Relaxed structures: Cd2Zn2SSe3

In Cd2Zn2SSe3, one Se atom in 12 (next to 4 Zn) was replaced by As, Br or Bi. All runs used one cell of 32 atoms, in which the atoms and the lattice relaxed.

Cd2Zn2SSe3 (P3m1), relaxed in r2SCAN+D3(BJ):
{"group": "P3m1", "cell": {"a": 4.087, "c": 13.529}, "sites": [["Cd", "1a", 0, 0, 0.2599], ["Cd", "1c", "2/3", "1/3", 0.9858], ["S", "1a", 0, 0, 0.9203], ["Se", "1a", 0, 0, 0.454], ["Se", "1c", "2/3", "1/3", 0.1799], ["Se", "1c", "2/3", "1/3", 0.6918], ["Zn", "1a", 0, 0, 0.7489], ["Zn", "1c", "2/3", "1/3", 0.5111]]}

As substituting for Se (next to 4 Zn) in Cd2Zn2SSe3 (P3m1), 1 in 12, spin-polarized, relaxed in r2SCAN:
{"group": "P3m1", "cell": {"a": 8.198, "c": 13.664}, "sites": [["As", "1a", 0, 0, 0.3108], ["Cd", "1a", 0, 0, 0.0145], ["Cd", "1c", "2/3", "1/3", 0.7379], ["Cd", "3d", 0.1669, 0.3339, 0.7407], ["Cd", "3d", 0.5009, 0.0017, 0.0134], ["S", "1c", "2/3", "1/3", 0.0813], ["S", "3d", 0.1675, 0.335, 0.0787], ["Se", "1a", 0, 0, 0.821], ["Se", "1c", "2/3", "1/3", 0.545], ["Se", "3d", 0.0012, 0.5006, 0.3085], ["Se", "3d", 0.167, 0.334, 0.548], ["Se", "3d", 0.5008, 0.0016, 0.8204], ["Zn", "1a", 0, 0, 0.4855], ["Zn", "1c", "2/3", "1/3", 0.2524], ["Zn", "3d", 0.0021, 0.5011, 0.4891], ["Zn", "3d", 0.1632, 0.3264, 0.2494]]}

As substituting for Se (next to 4 Zn) in Cd2Zn2SSe3 (P3m1), 1 in 12, spin-polarized, relaxed in PBEsol:
{"group": "P3m1", "cell": {"a": 8.135, "c": 13.555}, "sites": [["As", "1a", 0, 0, 0.3104], ["Cd", "1a", 0, 0, 0.0152], ["Cd", "1c", "2/3", "1/3", 0.7374], ["Cd", "3d", 0.167, 0.334, 0.7406], ["Cd", "3d", 0.5009, 0.0017, 0.0137], ["S", "1c", "2/3", "1/3", 0.0811], ["S", "3d", 0.1676, 0.3351, 0.0783], ["Se", "1a", 0, 0, 0.8213], ["Se", "1c", "2/3", "1/3", 0.5449], ["Se", "3d", 0.0018, 0.5009, 0.3082], ["Se", "3d", 0.1669, 0.3337, 0.5483], ["Se", "3d", 0.5009, 0.0019, 0.8205], ["Zn", "1a", 0, 0, 0.4855], ["Zn", "1c", "2/3", "1/3", 0.2529], ["Zn", "3d", 0.0023, 0.5011, 0.4889], ["Zn", "3d", 0.1626, 0.3253, 0.2496]]}

As substituting for Se (next to 4 Zn) in Cd2Zn2SSe3 (P3m1), 1 in 12, spin-polarized, relaxed in r2SCAN+D3(BJ):
{"group": "P3m1", "cell": {"a": 8.145, "c": 13.604}, "sites": [["As", "1a", 0, 0, 0.3106], ["Cd", "1a", 0, 0, 0.0149], ["Cd", "1c", "2/3", "1/3", 0.7371], ["Cd", "3d", 0.1669, 0.3337, 0.7403], ["Cd", "3d", 0.5009, 0.0019, 0.0133], ["S", "1c", "2/3", "1/3", 0.0818], ["S", "3d", 0.1676, 0.3352, 0.079], ["Se", "1a", 0, 0, 0.8215], ["Se", "1c", "2/3", "1/3", 0.5446], ["Se", "3d", 0.0016, 0.5008, 0.3085], ["Se", "3d", 0.1669, 0.3338, 0.548], ["Se", "3d", 0.5009, 0.0018, 0.8205], ["Zn", "1a", 0, 0, 0.4853], ["Zn", "1c", "2/3", "1/3", 0.2529], ["Zn", "3d", 0.0023, 0.5011, 0.4889], ["Zn", "3d", 0.163, 0.326, 0.2497]]}

Br substituting for Se (next to 4 Zn) in Cd2Zn2SSe3 (P3m1), 1 in 12, relaxed in r2SCAN:
{"group": "P3m1", "cell": {"a": 8.295, "c": 13.661}, "sites": [["Br", "1a", 0, 0, 0.3079], ["Cd", "1a", 0, 0, 0.0146], ["Cd", "1c", "2/3", "1/3", 0.7414], ["Cd", "3d", 0.1665, 0.3329, 0.7417], ["Cd", "3d", 0.5002, 0.0003, 0.0119], ["S", "1c", "2/3", "1/3", 0.0769], ["S", "3d", 0.1671, 0.3342, 0.0789], ["Se", "1a", 0, 0, 0.8202], ["Se", "1c", "2/3", "1/3", 0.546], ["Se", "3d", 0.0001, 0.5, 0.8184], ["Se", "3d", 0.1676, 0.3352, 0.5455], ["Se", "3d", 0.5017, 0.0035, 0.3093], ["Zn", "1a", 0, 0, 0.5084], ["Zn", "1c", "2/3", "1/3", 0.2459], ["Zn", "3d", 0.1815, 0.363, 0.2463], ["Zn", "3d", 0.5011, 0.0021, 0.4918]]}

Br substituting for Se (next to 4 Zn) in Cd2Zn2SSe3 (P3m1), 1 in 12, relaxed in PBEsol:
{"group": "P3m1", "cell": {"a": 8.237, "c": 13.531}, "sites": [["Br", "1a", 0, 0, 0.3079], ["Cd", "1a", 0, 0, 0.0144], ["Cd", "1c", "2/3", "1/3", 0.742], ["Cd", "3d", 0.1665, 0.333, 0.7418], ["Cd", "3d", 0.5, 0, 0.0123], ["S", "1c", "2/3", "1/3", 0.0759], ["S", "3d", 0.167, 0.3339, 0.078], ["Se", "1a", 0, 0, 0.8198], ["Se", "1c", "2/3", "1/3", 0.5466], ["Se", "3d", 0.0003, 0.5001, 0.8185], ["Se", "3d", 0.1677, 0.3354, 0.5457], ["Se", "3d", 0.502, 0.004, 0.3092], ["Zn", "1a", 0, 0, 0.5074], ["Zn", "1c", "2/3", "1/3", 0.2457], ["Zn", "3d", 0.1805, 0.3611, 0.2467], ["Zn", "3d", 0.5011, 0.0022, 0.4923]]}

Br substituting for Se (next to 4 Zn) in Cd2Zn2SSe3 (P3m1), 1 in 12, relaxed in r2SCAN+D3(BJ):
{"group": "P3m1", "cell": {"a": 8.246, "c": 13.588}, "sites": [["Br", "1a", 0, 0, 0.308], ["Cd", "1a", 0, 0, 0.0143], ["Cd", "1c", "2/3", "1/3", 0.7414], ["Cd", "3d", 0, 0.5, 0.0121], ["Cd", "3d", 0.1665, 0.333, 0.741], ["S", "1c", "2/3", "1/3", 0.0769], ["S", "3d", 0.1669, 0.3339, 0.0792], ["Se", "1a", 0, 0, 0.82], ["Se", "1c", "2/3", "1/3", 0.5461], ["Se", "3d", 0.0003, 0.5002, 0.8186], ["Se", "3d", 0.1676, 0.3353, 0.5451], ["Se", "3d", 0.502, 0.0039, 0.3094], ["Zn", "1a", 0, 0, 0.5077], ["Zn", "1c", "2/3", "1/3", 0.246], ["Zn", "3d", 0.1808, 0.3617, 0.247], ["Zn", "3d", 0.5011, 0.0023, 0.4918]]}

Br substituting for Se (next to 4 Zn) in Cd2Zn2SSe3 (P3m1), 1 in 12, relaxed in HSE06:
{"group": "P3m1", "cell": {"a": 8.335, "c": 13.706}, "sites": [["Br", "1a", 0, 0, 0.3072], ["Cd", "1a", 0, 0, 0.014], ["Cd", "1c", "2/3", "1/3", 0.7423], ["Cd", "3d", 0.1666, 0.3332, 0.7432], ["Cd", "3d", 0.5002, 0.0005, 0.0115], ["S", "1c", "2/3", "1/3", 0.0757], ["S", "3d", 0.1672, 0.3344, 0.0775], ["Se", "1a", 0, 0, 0.8198], ["Se", "1c", "2/3", "1/3", 0.5468], ["Se", "3d", 0.1677, 0.3354, 0.5469], ["Se", "3d", 0.5001, 0.0003, 0.8183], ["Se", "3d", 0.5016, 0.0032, 0.309], ["Zn", "1a", 0, 0, 0.5102], ["Zn", "1c", "2/3", "1/3", 0.245], ["Zn", "3d", 0.1816, 0.3633, 0.2452], ["Zn", "3d", 0.5009, 0.0018, 0.4925]]}

Bi substituting for Se (next to 4 Zn) in Cd2Zn2SSe3 (P3m1), 1 in 12, spin-polarized, relaxed in r2SCAN:
{"group": "P3m1", "cell": {"a": 8.257, "c": 13.745}, "sites": [["Bi", "1a", 0, 0, 0.3126], ["Cd", "1a", 0, 0, 0.0169], ["Cd", "1c", "2/3", "1/3", 0.7342], ["Cd", "3d", 0.1673, 0.3347, 0.745], ["Cd", "3d", 0.5023, 0.0047, 0.0104], ["S", "1c", "2/3", "1/3", 0.0809], ["S", "3d", 0.1695, 0.339, 0.074], ["Se", "1a", 0, 0, 0.8227], ["Se", "1c", "2/3", "1/3", 0.5422], ["Se", "3d", 0.0006, 0.5003, 0.309], ["Se", "3d", 0.1691, 0.3381, 0.5526], ["Se", "3d", 0.5028, 0.0056, 0.819], ["Zn", "1a", 0, 0, 0.5026], ["Zn", "1c", "2/3", "1/3", 0.2509], ["Zn", "3d", 0.0042, 0.5021, 0.4908], ["Zn", "3d", 0.1755, 0.351, 0.2427]]}

Bi substituting for Se (next to 4 Zn) in Cd2Zn2SSe3 (P3m1), 1 in 12, spin-polarized, relaxed in PBEsol:
{"group": "P3m1", "cell": {"a": 8.194, "c": 13.64}, "sites": [["Bi", "1a", 0, 0, 0.3129], ["Cd", "1a", 0, 0, 0.0168], ["Cd", "1c", "2/3", "1/3", 0.7338], ["Cd", "3d", 0.1675, 0.335, 0.7452], ["Cd", "3d", 0.5024, 0.0048, 0.0103], ["S", "1c", "2/3", "1/3", 0.0805], ["S", "3d", 0.1695, 0.339, 0.0733], ["Se", "1a", 0, 0, 0.8226], ["Se", "1c", "2/3", "1/3", 0.5421], ["Se", "3d", 0.0006, 0.5003, 0.309], ["Se", "3d", 0.169, 0.3381, 0.553], ["Se", "3d", 0.5031, 0.0061, 0.819], ["Zn", "1a", 0, 0, 0.5036], ["Zn", "1c", "2/3", "1/3", 0.2509], ["Zn", "3d", 0.0043, 0.5021, 0.491], ["Zn", "3d", 0.1754, 0.3508, 0.2424]]}

Bi substituting for Se (next to 4 Zn) in Cd2Zn2SSe3 (P3m1), 1 in 12, spin-polarized, relaxed in r2SCAN+D3(BJ):
{"group": "P3m1", "cell": {"a": 8.206, "c": 13.686}, "sites": [["Bi", "1a", 0, 0, 0.3128], ["Cd", "1a", 0, 0, 0.0171], ["Cd", "1c", "2/3", "1/3", 0.7331], ["Cd", "3d", 0.1673, 0.3346, 0.7447], ["Cd", "3d", 0.5026, 0.0051, 0.0101], ["S", "1c", "2/3", "1/3", 0.0815], ["S", "3d", 0.1696, 0.3393, 0.0741], ["Se", "1a", 0, 0, 0.8231], ["Se", "1c", "2/3", "1/3", 0.5416], ["Se", "3d", 0.0007, 0.5004, 0.3092], ["Se", "3d", 0.1691, 0.3381, 0.5526], ["Se", "3d", 0.503, 0.0061, 0.8191], ["Zn", "1a", 0, 0, 0.5028], ["Zn", "1c", "2/3", "1/3", 0.2515], ["Zn", "3d", 0.0044, 0.5022, 0.4907], ["Zn", "3d", 0.1755, 0.3509, 0.2427]]}
